Relaxed structures: ZrAuAl2

In ZrAuAl2, one Au atom in 8 was replaced by Li, Pd or Pt. All runs used one cell of 32 atoms, in which the atoms and the lattice relaxed.

ZrAuAl2 (P4/mmm), relaxed in PBEsol:
{"group": "P4/mmm", "cell": {"a": 4.163, "c": 3.949}, "sites": [["Al", "2e", 0, 0.5, 0.5], ["Au", "1c", 0.5, 0.5, 0], ["Zr", "1a", 0, 0, 0]]}

ZrAuAl2 (P4/mmm), relaxed in HSE06:
{"group": "P4/mmm", "cell": {"a": 4.185, "c": 3.972}, "sites": [["Al", "2e", 0, 0.5, 0.5], ["Au", "1c", 0.5, 0.5, 0], ["Zr", "1a", 0, 0, 0]]}

Li substituting for Au in ZrAuAl2 (P4/mmm), 1 in 8, relaxed in r2SCAN:
{"group": "I4/mmm", "cell": {"a": 8.358, "c": 15.927}, "sites": [["Al", "16n", 0, 0.2494, 0.124], ["Al", "16n", 0, 0.2508, 0.3746], ["Au", "2a", 0, 0, 0], ["Au", "4c", 0, 0.5, 0], ["Au", "4d", 0, 0.5, 0.25], ["Au", "4e", 0, 0, 0.2475], ["Li", "2b", 0, 0, 0.5], ["Zr", "8f", 0.25, 0.25, 0.25], ["Zr", "8h", 0.2471, 0.2471, 0.5]]}

Li substituting for Au in ZrAuAl2 (P4/mmm), 1 in 8, relaxed in PBEsol:
{"group": "I4/mmm", "cell": {"a": 8.324, "c": 15.8}, "sites": [["Al", "16n", 0, 0.2497, 0.1241], ["Al", "16n", 0, 0.2505, 0.3746], ["Au", "2a", 0, 0, 0], ["Au", "4c", 0, 0.5, 0], ["Au", "4d", 0, 0.5, 0.25], ["Au", "4e", 0, 0, 0.2478], ["Li", "2b", 0, 0, 0.5], ["Zr", "8f", 0.25, 0.25, 0.25], ["Zr", "8h", 0.2473, 0.2473, 0.5]]}

Li substituting for Au in ZrAuAl2 (P4/mmm), 1 in 8, relaxed in HSE06:
{"group": "I4/mmm", "cell": {"a": 8.364, "c": 15.907}, "sites": [["Al", "16n", 0, 0.2495, 0.1241], ["Al", "16n", 0, 0.2504, 0.3747], ["Au", "2a", 0, 0, 0], ["Au", "4c", 0, 0.5, 0], ["Au", "4d", 0, 0.5, 0.25], ["Au", "4e", 0, 0, 0.2477], ["Li", "2b", 0, 0, 0.5], ["Zr", "8f", 0.25, 0.25, 0.25], ["Zr", "8h", 0.2474, 0.2474, 0.5]]}

Pd substituting for Au in ZrAuAl2 (P4/mmm), 1 in 8, relaxed in r2SCAN:
{"group": "I4/mmm", "cell": {"a": 8.339, "c": 15.939}, "sites": [["Al", "16n", 0, 0.2447, 0.3765], ["Al", "16n", 0, 0.2514, 0.1251], ["Au", "2a", 0, 0, 0], ["Au", "4c", 0, 0.5, 0], ["Au", "4d", 0, 0.5, 0.25], ["Au", "4e", 0, 0, 0.2494], ["Pd", "2b", 0, 0, 0.5], ["Zr", "8f", 0.25, 0.25, 0.25], ["Zr", "8h", 0.2498, 0.2498, 0]]}

Pd substituting for Au in ZrAuAl2 (P4/mmm), 1 in 8, relaxed in PBEsol:
{"group": "I4/mmm", "cell": {"a": 8.305, "c": 15.812}, "sites": [["Al", "16n", 0, 0.2448, 0.3765], ["Al", "16n", 0, 0.2514, 0.1251], ["Au", "2a", 0, 0, 0], ["Au", "4c", 0, 0.5, 0], ["Au", "4d", 0, 0.5, 0.25], ["Au", "4e", 0, 0, 0.2492], ["Pd", "2b", 0, 0, 0.5], ["Zr", "8f", 0.25, 0.25, 0.25], ["Zr", "8h", 0.2498, 0.2498, 0]]}

Pd substituting for Au in ZrAuAl2 (P4/mmm), 1 in 8, relaxed in HSE06:
{"group": "I4/mmm", "cell": {"a": 8.346, "c": 15.918}, "sites": [["Al", "16n", 0, 0.2446, 0.1233], ["Al", "16n", 0, 0.2515, 0.3749], ["Au", "2b", 0, 0, 0.5], ["Au", "4c", 0, 0.5, 0], ["Au", "4d", 0, 0.5, 0.25], ["Au", "4e", 0, 0, 0.2506], ["Pd", "2a", 0, 0, 0], ["Zr", "8f", 0.25, 0.25, 0.25], ["Zr", "8h", 0.2495, 0.2495, 0.5]]}

Pt substituting for Au in ZrAuAl2 (P4/mmm), 1 in 8, relaxed in r2SCAN:
{"group": "I4/mmm", "cell": {"a": 8.331, "c": 15.939}, "sites": [["Al", "16n", 0, 0.2438, 0.3765], ["Al", "16n", 0, 0.2519, 0.1251], ["Au", "2a", 0, 0, 0], ["Au", "4c", 0, 0.5, 0], ["Au", "4d", 0, 0.5, 0.25], ["Au", "4e", 0, 0, 0.2502], ["Pt", "2b", 0, 0, 0.5], ["Zr", "8f", 0.25, 0.25, 0.25], ["Zr", "8h", 0.2497, 0.2497, 0.5]]}

Pt substituting for Au in ZrAuAl2 (P4/mmm), 1 in 8, relaxed in PBEsol:
{"group": "I4/mmm", "cell": {"a": 8.297, "c": 15.821}, "sites": [["Al", "16n", 0, 0.2442, 0.3764], ["Al", "16n", 0, 0.2517, 0.1251], ["Au", "2a", 0, 0, 0], ["Au", "4c", 0, 0.5, 0], ["Au", "4d", 0, 0.5, 0.25], ["Au", "4e", 0, 0, 0.2499], ["Pt", "2b", 0, 0, 0.5], ["Zr", "8f", 0.25, 0.25, 0.25], ["Zr", "8h", 0.2496, 0.2496, 0.5]]}

Pt substituting for Au in ZrAuAl2 (P4/mmm), 1 in 8, relaxed in HSE06:
{"group": "I4/mmm", "cell": {"a": 8.333, "c": 15.931}, "sites": [["Al", "16n", 0, 0.2435, 0.3766], ["Al", "16n", 0, 0.252, 0.1251], ["Au", "2a", 0, 0, 0], ["Au", "4c", 0, 0.5, 0], ["Au", "4d", 0, 0.5, 0.25], ["Au", "4e", 0, 0, 0.2502], ["Pt", "2b", 0, 0, 0.5], ["Zr", "8f", 0.25, 0.25, 0.25], ["Zr", "8h", 0.2496, 0.2496, 0.5]]}
